Relaxed structures: Sr3CoC3N3

In Sr3CoC3N3, a fraction x of the N atoms was replaced by P. Every composition used one cell of 20 atoms with 6 of these sites, and the atoms and the lattice relaxed.

Sr3CoC3N3 (P63/m), relaxed in HSE06:
{"group": "P6_3/m", "cell": {"a": 8.661, "c": 5.401}, "sites": [["C", "6h", 0.1495, 0.6964, 0.25], ["Co", "2c", "1/3", "2/3", 0.25], ["N", "6h", 0.0242, 0.725, 0.25], ["Sr", "6h", 0.0666, 0.6929, 0.75]]}

Sr3CoC3N3 (P63/m), relaxed in PBEsol:
{"group": "P6_3/m", "cell": {"a": 8.626, "c": 5.333}, "sites": [["C", "6h", 0.1478, 0.6955, 0.25], ["Co", "2c", "1/3", "2/3", 0.25], ["N", "6h", 0.0196, 0.7229, 0.25], ["Sr", "6h", 0.0642, 0.6912, 0.75]]}

Sr3CoC3N3 (P63/m), relaxed in r2SCAN:
{"group": "P6_3/m", "cell": {"a": 8.68, "c": 5.389}, "sites": [["C", "6h", 0.1492, 0.6957, 0.25], ["Co", "2c", "1/3", "2/3", 0.25], ["N", "6h", 0.0235, 0.7248, 0.25], ["Sr", "6h", 0.0655, 0.6936, 0.75]]}

Sr3CoC3N3 (P63/m), relaxed in r2SCAN+rVV10:
{"group": "P6_3/m", "cell": {"a": 8.646, "c": 5.366}, "sites": [["C", "6h", 0.1488, 0.6959, 0.25], ["Co", "2c", "1/3", "2/3", 0.25], ["N", "6h", 0.0233, 0.7259, 0.25], ["Sr", "6h", 0.0651, 0.6934, 0.75]]}

Sr3CoC3N3 (P63/m), relaxed in r2SCAN50:
{"group": "P6_3/m", "cell": {"a": 8.593, "c": 5.382}, "sites": [["C", "6h", 0.1511, 0.6972, 0.25], ["Co", "2c", "1/3", "2/3", 0.25], ["N", "6h", 0.0273, 0.7269, 0.25], ["Sr", "6h", 0.0676, 0.6936, 0.75]]}

Sr3CoC3PN2 (Pm), relaxed in PBEsol:
{"group": "Pm", "cell": {"a": 8.712, "b": 5.469, "c": 8.873, "beta": 118.31}, "sites": [["C", "1a", 0.4519, 0, 0.3006], ["C", "1a", 0.714, 0, 0.1569], ["C", "1a", 0.8256, 0, 0.5326], ["C", "1b", 0.1434, 0.5, 0.4702], ["C", "1b", 0.3201, 0.5, 0.868], ["C", "1b", 0.5211, 0.5, 0.6652], ["Co", "1a", 0.6635, 0, 0.3228], ["Co", "1b", 0.3251, 0.5, 0.6729], ["N", "1a", 0.3117, 0, 0.3041], ["N", "1b", 0.0123, 0.5, 0.3269], ["N", "1b", 0.3331, 0.5, 0.0131], ["N", "1b", 0.6438, 0.5, 0.6329], ["P", "1a", 0.7989, 0, 0.0194], ["P", "1a", 0.9697, 0, 0.7437], ["Sr", "1a", 0.0675, 0, 0.402], ["Sr", "1a", 0.3523, 0, 0.9435], ["Sr", "1a", 0.5831, 0, 0.6449], ["Sr", "1b", 0.3537, 0.5, 0.3046], ["Sr", "1b", 0.6964, 0.5, 0.0748], ["Sr", "1b", 0.9129, 0.5, 0.6006]]}

Sr3CoC3PN2 (Pm), relaxed in r2SCAN:
{"group": "Pm", "cell": {"a": 8.8, "b": 5.533, "c": 8.969, "beta": 118.34}, "sites": [["C", "1a", 0.4532, 0, 0.3018], ["C", "1a", 0.712, 0, 0.1597], ["C", "1a", 0.8239, 0, 0.5307], ["C", "1b", 0.1451, 0.5, 0.4734], ["C", "1b", 0.3233, 0.5, 0.8673], ["C", "1b", 0.5191, 0.5, 0.6624], ["Co", "1a", 0.6632, 0, 0.3239], ["Co", "1b", 0.3264, 0.5, 0.6731], ["N", "1a", 0.3143, 0, 0.3032], ["N", "1b", 0.0154, 0.5, 0.3322], ["N", "1b", 0.3353, 0.5, 0.0101], ["N", "1b", 0.6395, 0.5, 0.6297], ["P", "1a", 0.7939, 0, 0.0222], ["P", "1a", 0.97, 0, 0.7383], ["Sr", "1a", 0.0685, 0, 0.4026], ["Sr", "1a", 0.3516, 0, 0.942], ["Sr", "1a", 0.5843, 0, 0.6471], ["Sr", "1b", 0.3515, 0.5, 0.3014], ["Sr", "1b", 0.6981, 0.5, 0.0783], ["Sr", "1b", 0.9114, 0.5, 0.6007]]}

Sr3CoC3PN2 (Pm), relaxed in r2SCAN+rVV10:
{"group": "Pm", "cell": {"a": 8.759, "b": 5.506, "c": 8.919, "beta": 118.39}, "sites": [["C", "1a", 0.4532, 0, 0.3011], ["C", "1a", 0.7138, 0, 0.1591], ["C", "1a", 0.8251, 0, 0.5324], ["C", "1b", 0.1446, 0.5, 0.4718], ["C", "1b", 0.3211, 0.5, 0.8669], ["C", "1b", 0.5199, 0.5, 0.6638], ["Co", "1a", 0.6642, 0, 0.3239], ["Co", "1b", 0.3258, 0.5, 0.6729], ["N", "1a", 0.3134, 0, 0.3019], ["N", "1b", 0.0149, 0.5, 0.3294], ["N", "1b", 0.3323, 0.5, 0.01], ["N", "1b", 0.6414, 0.5, 0.632], ["P", "1a", 0.7978, 0, 0.0223], ["P", "1a", 0.9696, 0, 0.7418], ["Sr", "1a", 0.0695, 0, 0.4034], ["Sr", "1a", 0.3515, 0, 0.943], ["Sr", "1a", 0.5831, 0, 0.6468], ["Sr", "1b", 0.3496, 0.5, 0.3011], ["Sr", "1b", 0.6969, 0.5, 0.0753], ["Sr", "1b", 0.9124, 0.5, 0.601]]}

Sr3CoC3PN2 (Pm), relaxed in r2SCAN50:
{"group": "Pm", "cell": {"a": 8.764, "b": 5.537, "c": 8.898, "beta": 118.76}, "sites": [["C", "1a", 0.4543, 0, 0.3018], ["C", "1a", 0.7118, 0, 0.1623], ["C", "1a", 0.8193, 0, 0.529], ["C", "1b", 0.1472, 0.5, 0.4761], ["C", "1b", 0.3246, 0.5, 0.8675], ["C", "1b", 0.5167, 0.5, 0.6594], ["Co", "1a", 0.6645, 0, 0.3232], ["Co", "1b", 0.3282, 0.5, 0.6743], ["N", "1a", 0.3182, 0, 0.3015], ["N", "1b", 0.0196, 0.5, 0.3348], ["N", "1b", 0.3334, 0.5, 0.0074], ["N", "1b", 0.6335, 0.5, 0.6246], ["P", "1a", 0.7992, 0, 0.0285], ["P", "1a", 0.9679, 0, 0.738], ["Sr", "1a", 0.0686, 0, 0.4075], ["Sr", "1a", 0.3536, 0, 0.9342], ["Sr", "1a", 0.5858, 0, 0.6516], ["Sr", "1b", 0.3415, 0.5, 0.2981], ["Sr", "1b", 0.6998, 0.5, 0.0767], ["Sr", "1b", 0.9122, 0.5, 0.6034]]}

Sr3CoC3P2N (Pm), relaxed in PBEsol:
{"group": "Pm", "cell": {"a": 8.954, "b": 5.587, "c": 8.989, "beta": 117.63}, "sites": [["C", "1a", 0.1677, 0, 0.7062], ["C", "1a", 0.2957, 0, 0.4579], ["C", "1a", 0.5431, 0, 0.8282], ["C", "1b", 0.4803, 0.5, 0.1657], ["C", "1b", 0.6791, 0.5, 0.5287], ["C", "1b", 0.8751, 0.5, 0.3306], ["Co", "1a", 0.3386, 0, 0.6663], ["Co", "1b", 0.6799, 0.5, 0.3338], ["N", "1b", 0.0197, 0.5, 0.3487], ["N", "1b", 0.6548, 0.5, 0.6529], ["P", "1a", 0.018, 0, 0.7695], ["P", "1a", 0.2299, 0, 0.2503], ["P", "1a", 0.7496, 0, 0.9723], ["P", "1b", 0.2749, 0.5, 0.0244], ["Sr", "1a", 0.4145, 0, 0.051], ["Sr", "1a", 0.6438, 0, 0.5829], ["Sr", "1a", 0.9527, 0, 0.356], ["Sr", "1b", 0.0513, 0.5, 0.6678], ["Sr", "1b", 0.3206, 0.5, 0.388], ["Sr", "1b", 0.6107, 0.5, 0.9188]]}

Sr3CoC3P2N (Pm), relaxed in r2SCAN:
{"group": "Pm", "cell": {"a": 9.059, "b": 5.7, "c": 9.145, "beta": 117.32}, "sites": [["C", "1a", 0.1671, 0, 0.7038], ["C", "1a", 0.2974, 0, 0.4644], ["C", "1a", 0.5374, 0, 0.8268], ["C", "1b", 0.4918, 0.5, 0.1696], ["C", "1b", 0.6765, 0.5, 0.528], ["C", "1b", 0.8786, 0.5, 0.3394], ["Co", "1a", 0.3373, 0, 0.6673], ["Co", "1b", 0.6834, 0.5, 0.3388], ["N", "1b", 0.0199, 0.5, 0.3548], ["N", "1b", 0.6474, 0.5, 0.6463], ["P", "1a", 0.0132, 0, 0.757], ["P", "1a", 0.239, 0, 0.262], ["P", "1a", 0.7393, 0, 0.9707], ["P", "1b", 0.2931, 0.5, 0.0201], ["Sr", "1a", 0.4111, 0, 0.0508], ["Sr", "1a", 0.6416, 0, 0.5832], ["Sr", "1a", 0.9513, 0, 0.3549], ["Sr", "1b", 0.0533, 0.5, 0.6724], ["Sr", "1b", 0.3168, 0.5, 0.3781], ["Sr", "1b", 0.6043, 0.5, 0.9115]]}

Sr3CoC3P2N (Pm), relaxed in r2SCAN+rVV10:
{"group": "Pm", "cell": {"a": 9.007, "b": 5.654, "c": 9.079, "beta": 117.46}, "sites": [["C", "1a", 0.1674, 0, 0.705], ["C", "1a", 0.2963, 0, 0.462], ["C", "1a", 0.5402, 0, 0.8274], ["C", "1b", 0.4866, 0.5, 0.1684], ["C", "1b", 0.6784, 0.5, 0.5287], ["C", "1b", 0.8763, 0.5, 0.3347], ["Co", "1a", 0.3381, 0, 0.6672], ["Co", "1b", 0.6816, 0.5, 0.3367], ["N", "1b", 0.0184, 0.5, 0.3504], ["N", "1b", 0.6518, 0.5, 0.6495], ["P", "1a", 0.0151, 0, 0.7618], ["P", "1a", 0.2348, 0, 0.2578], ["P", "1a", 0.7442, 0, 0.9709], ["P", "1b", 0.2854, 0.5, 0.0216], ["Sr", "1a", 0.4134, 0, 0.0521], ["Sr", "1a", 0.6426, 0, 0.5821], ["Sr", "1a", 0.9502, 0, 0.3545], ["Sr", "1b", 0.0526, 0.5, 0.67], ["Sr", "1b", 0.3184, 0.5, 0.3829], ["Sr", "1b", 0.6084, 0.5, 0.9163]]}

Sr3CoC3P2N (Pm), relaxed in r2SCAN50:
{"group": "Pm", "cell": {"a": 8.986, "b": 5.725, "c": 9.087, "beta": 116.78}, "sites": [["C", "1a", 0.1673, 0, 0.7002], ["C", "1a", 0.2923, 0, 0.4632], ["C", "1a", 0.5305, 0, 0.8192], ["C", "1b", 0.5001, 0.5, 0.1771], ["C", "1b", 0.684, 0.5, 0.5339], ["C", "1b", 0.8861, 0.5, 0.3503], ["Co", "1a", 0.3349, 0, 0.6636], ["Co", "1b", 0.6859, 0.5, 0.3413], ["N", "1b", 0.0226, 0.5, 0.3605], ["N", "1b", 0.6514, 0.5, 0.6472], ["P", "1a", 0.0122, 0, 0.7515], ["P", "1a", 0.2331, 0, 0.2624], ["P", "1a", 0.7309, 0, 0.9617], ["P", "1b", 0.2995, 0.5, 0.0237], ["Sr", "1a", 0.4064, 0, 0.0482], ["Sr", "1a", 0.6387, 0, 0.5773], ["Sr", "1a", 0.9447, 0, 0.3529], ["Sr", "1b", 0.064, 0.5, 0.683], ["Sr", "1b", 0.319, 0.5, 0.3695], ["Sr", "1b", 0.5964, 0.5, 0.9134]]}

Sr6Co2C6P5N (Pm), relaxed in PBEsol:
{"group": "Pm", "cell": {"a": 8.97, "b": 5.627, "c": 9.222, "beta": 118.52}, "sites": [["C", "1a", 0.4504, 0, 0.3167], ["C", "1a", 0.6889, 0, 0.1529], ["C", "1a", 0.8196, 0, 0.5149], ["C", "1b", 0.1661, 0.5, 0.4617], ["C", "1b", 0.2939, 0.5, 0.8311], ["C", "1b", 0.5381, 0.5, 0.6999], ["Co", "1a", 0.6487, 0, 0.3191], ["Co", "1b", 0.33, 0.5, 0.6629], ["N", "1a", 0.3264, 0, 0.3396], ["P", "1a", 0.7654, 0, 0.0185], ["P", "1a", 0.9748, 0, 0.7116], ["P", "1b", 0.0225, 0.5, 0.2596], ["P", "1b", 0.236, 0.5, 0.9801], ["P", "1b", 0.7463, 0.5, 0.7642], ["Sr", "1a", 0.0601, 0, 0.3857], ["Sr", "1a", 0.3404, 0, 0.9442], ["Sr", "1a", 0.6023, 0, 0.6547], ["Sr", "1b", 0.4008, 0.5, 0.351], ["Sr", "1b", 0.6439, 0.5, 0.0449], ["Sr", "1b", 0.9456, 0.5, 0.5865]]}

Sr6Co2C6P5N (Pm), relaxed in r2SCAN:
{"group": "Pm", "cell": {"a": 9.129, "b": 5.783, "c": 9.406, "beta": 118.53}, "sites": [["C", "1a", 0.452, 0, 0.3228], ["C", "1a", 0.6792, 0, 0.1557], ["C", "1a", 0.8177, 0, 0.5091], ["C", "1b", 0.1694, 0.5, 0.4695], ["C", "1b", 0.3, 0.5, 0.8326], ["C", "1b", 0.5321, 0.5, 0.6963], ["Co", "1a", 0.6459, 0, 0.3211], ["Co", "1b", 0.3307, 0.5, 0.6651], ["N", "1a", 0.3315, 0, 0.3458], ["P", "1a", 0.745, 0, 0.0164], ["P", "1a", 0.9812, 0, 0.6963], ["P", "1b", 0.0245, 0.5, 0.2726], ["P", "1b", 0.2523, 0.5, 0.9845], ["P", "1b", 0.7329, 0.5, 0.7453], ["Sr", "1a", 0.055, 0, 0.3773], ["Sr", "1a", 0.3394, 0, 0.9435], ["Sr", "1a", 0.6127, 0, 0.6591], ["Sr", "1b", 0.3993, 0.5, 0.3529], ["Sr", "1b", 0.6486, 0.5, 0.0422], ["Sr", "1b", 0.9507, 0.5, 0.592]]}

Sr6Co2C6P5N (Pm), relaxed in r2SCAN+rVV10:
{"group": "Pm", "cell": {"a": 9.061, "b": 5.72, "c": 9.323, "beta": 118.46}, "sites": [["C", "1a", 0.4514, 0, 0.3196], ["C", "1a", 0.684, 0, 0.155], ["C", "1a", 0.8183, 0, 0.5116], ["C", "1b", 0.1686, 0.5, 0.4665], ["C", "1b", 0.2968, 0.5, 0.8321], ["C", "1b", 0.534, 0.5, 0.6981], ["Co", "1a", 0.6475, 0, 0.3204], ["Co", "1b", 0.33, 0.5, 0.6645], ["N", "1a", 0.3296, 0, 0.3421], ["P", "1a", 0.7538, 0, 0.0175], ["P", "1a", 0.9785, 0, 0.7023], ["P", "1b", 0.0251, 0.5, 0.2675], ["P", "1b", 0.2447, 0.5, 0.9826], ["P", "1b", 0.7373, 0.5, 0.7524], ["Sr", "1a", 0.0585, 0, 0.3817], ["Sr", "1a", 0.3397, 0, 0.9439], ["Sr", "1a", 0.6068, 0, 0.6573], ["Sr", "1b", 0.4013, 0.5, 0.352], ["Sr", "1b", 0.6472, 0.5, 0.045], ["Sr", "1b", 0.9469, 0.5, 0.588]]}

Sr6Co2C6P5N (Pm), relaxed in r2SCAN50:
{"group": "Pm", "cell": {"a": 9.077, "b": 5.814, "c": 9.382, "beta": 118.56}, "sites": [["C", "1a", 0.4478, 0, 0.3253], ["C", "1a", 0.6732, 0, 0.1586], ["C", "1a", 0.8083, 0, 0.5056], ["C", "1b", 0.1776, 0.5, 0.4746], ["C", "1b", 0.3043, 0.5, 0.8305], ["C", "1b", 0.5342, 0.5, 0.699], ["Co", "1a", 0.6415, 0, 0.3203], ["Co", "1b", 0.3347, 0.5, 0.6661], ["N", "1a", 0.3304, 0, 0.3479], ["P", "1a", 0.7407, 0, 0.0196], ["P", "1a", 0.9779, 0, 0.6889], ["P", "1b", 0.032, 0.5, 0.2786], ["P", "1b", 0.2555, 0.5, 0.9802], ["P", "1b", 0.7326, 0.5, 0.7445], ["Sr", "1a", 0.0432, 0, 0.3711], ["Sr", "1a", 0.3402, 0, 0.9328], ["Sr", "1a", 0.6154, 0, 0.6648], ["Sr", "1b", 0.4032, 0.5, 0.3538], ["Sr", "1b", 0.6531, 0.5, 0.0452], ["Sr", "1b", 0.9541, 0.5, 0.5926]]}

Sr3CoC3P3 (P63/m), relaxed in PBEsol:
{"group": "P6_3/m", "cell": {"a": 9.255, "c": 5.669}, "sites": [["C", "6h", 0.1642, 0.6983, 0.25], ["Co", "2c", "1/3", "2/3", 0.25], ["P", "6h", 0.0174, 0.7536, 0.25], ["Sr", "6h", 0.0452, 0.6469, 0.75]]}

Sr3CoC3P3 (P63/m), relaxed in r2SCAN:
{"group": "P6_3/m", "cell": {"a": 9.472, "c": 5.882}, "sites": [["C", "6h", 0.1646, 0.6904, 0.25], ["Co", "2c", "1/3", "2/3", 0.25], ["P", "6h", 0.0111, 0.73, 0.25], ["Sr", "6h", 0.0361, 0.6493, 0.75]]}

Sr3CoC3P3 (P63/m), relaxed in r2SCAN+rVV10:
{"group": "P6_3/m", "cell": {"a": 9.381, "c": 5.793}, "sites": [["C", "6h", 0.1649, 0.6942, 0.25], ["Co", "2c", "1/3", "2/3", 0.25], ["P", "6h", 0.0145, 0.7403, 0.25], ["Sr", "6h", 0.0418, 0.6484, 0.75]]}

Sr3CoC3P3 (P63/m), relaxed in r2SCAN50:
{"group": "P6_3/m", "cell": {"a": 9.416, "c": 5.893}, "sites": [["C", "6h", 0.1682, 0.6915, 0.25], ["Co", "2c", "1/3", "2/3", 0.25], ["P", "6h", 0.0151, 0.7305, 0.25], ["Sr", "6h", 0.0375, 0.6496, 0.75]]}
